Relaxed structures: CaCdPH

In CaCdPH, every P atom was replaced by N or As. Each began in the structure of CaCdPH, and the atoms and the lattice relaxed within its symmetry.

CaCdPH (P63mc), relaxed in PBEsol+D3(BJ)-ATM (our DFT code):
{"group": "P6_3mc", "cell": {"a": 4.157, "c": 9.418}, "sites": [["Ca", "2b", "1/3", "2/3", 0.0024], ["Cd", "2a", 0, 0, 0.246], ["H", "2a", 0, 0, 0.0516], ["P", "2b", "1/3", "2/3", 0.3309]]}

CaCdNH (P63mc), relaxed in PBEsol (VASP):
{"group": "P6_3mc", "cell": {"a": 3.55, "c": 10.738}, "sites": [["Ca", "2b", "1/3", "2/3", 0.9581], ["Cd", "2a", 0, 0, 0.2464], ["H", "2a", 0, 0, 0.0768], ["N", "2b", "1/3", "2/3", 0.3497]]}

CaCdNH (P63mc), relaxed in PBEsol+D3(BJ)-ATM (our DFT code):
{"group": "P6_3mc", "cell": {"a": 3.512, "c": 10.512}, "sites": [["Ca", "2b", "1/3", "2/3", 0.9607], ["Cd", "2a", 0, 0, 0.2457], ["H", "2a", 0, 0, 0.0747], ["N", "2b", "1/3", "2/3", 0.3498]]}

CaCdNH (P63mc), relaxed in MS-B86bl (VASP):
{"group": "P6_3mc", "cell": {"a": 3.616, "c": 10.971}, "sites": [["Ca", "2b", "1/3", "2/3", 0.9574], ["Cd", "2a", 0, 0, 0.2472], ["H", "2a", 0, 0, 0.0782], ["N", "2b", "1/3", "2/3", 0.3482]]}

CaCdAsH (P63mc), relaxed in PBEsol (VASP):
{"group": "P6_3mc", "cell": {"a": 4.318, "c": 9.713}, "sites": [["As", "2b", "1/3", "2/3", 0.3321], ["Ca", "2b", "1/3", "2/3", 0.0033], ["Cd", "2a", 0, 0, 0.2427], ["H", "2a", 0, 0, 0.0529]]}

CaCdAsH (P63mc), relaxed in PBEsol+D3(BJ)-ATM (our DFT code):
{"group": "P6_3mc", "cell": {"a": 4.265, "c": 9.518}, "sites": [["As", "2b", "1/3", "2/3", 0.3338], ["Ca", "2b", "1/3", "2/3", 0.0046], ["Cd", "2a", 0, 0, 0.2422], ["H", "2a", 0, 0, 0.0504]]}

CaCdAsH (P63mc), relaxed in MS-B86bl (VASP):
{"group": "P6_3mc", "cell": {"a": 4.382, "c": 10.009}, "sites": [["As", "2b", "1/3", "2/3", 0.3272], ["Ca", "2b", "1/3", "2/3", 0.0026], ["Cd", "2a", 0, 0, 0.244], ["H", "2a", 0, 0, 0.0572]]}

CaCdAsH (P63mc), held on the lattice of CaCdPH, relaxed in r2SCAN (our DFT code):
{"group": "P6_3mc", "cell": {"a": 4.238, "c": 9.781}, "sites": [["As", "2b", "1/3", "2/3", 0.3324], ["Ca", "2b", "1/3", "2/3", 0.0034], ["Cd", "2a", 0, 0, 0.2411], ["H", "2a", 0, 0, 0.054]]}

CaCdAsH (P63mc), held on the lattice of CaCdPH, relaxed in PBEsol (VASP):
{"group": "P6_3mc", "cell": {"a": 4.205, "c": 9.606}, "sites": [["As", "2b", "1/3", "2/3", 0.3349], ["Ca", "2b", "1/3", "2/3", 0.0051], ["Cd", "2a", 0, 0, 0.2405], ["H", "2a", 0, 0, 0.0505]]}

CaCdAsH (P63mc), held on the lattice of CaCdPH, relaxed in PBEsol+D3(BJ)-ATM (our DFT code):
{"group": "P6_3mc", "cell": {"a": 4.157, "c": 9.418}, "sites": [["As", "2b", "1/3", "2/3", 0.3365], ["Ca", "2b", "1/3", "2/3", 0.0063], ["Cd", "2a", 0, 0, 0.2401], ["H", "2a", 0, 0, 0.0481]]}

CaCdAsH (P63mc), held on the lattice of CaCdPH, relaxed in MS-B86bl (VASP):
{"group": "P6_3mc", "cell": {"a": 4.276, "c": 9.885}, "sites": [["As", "2b", "1/3", "2/3", 0.3296], ["Ca", "2b", "1/3", "2/3", 0.0038], ["Cd", "2a", 0, 0, 0.2425], ["H", "2a", 0, 0, 0.0551]]}
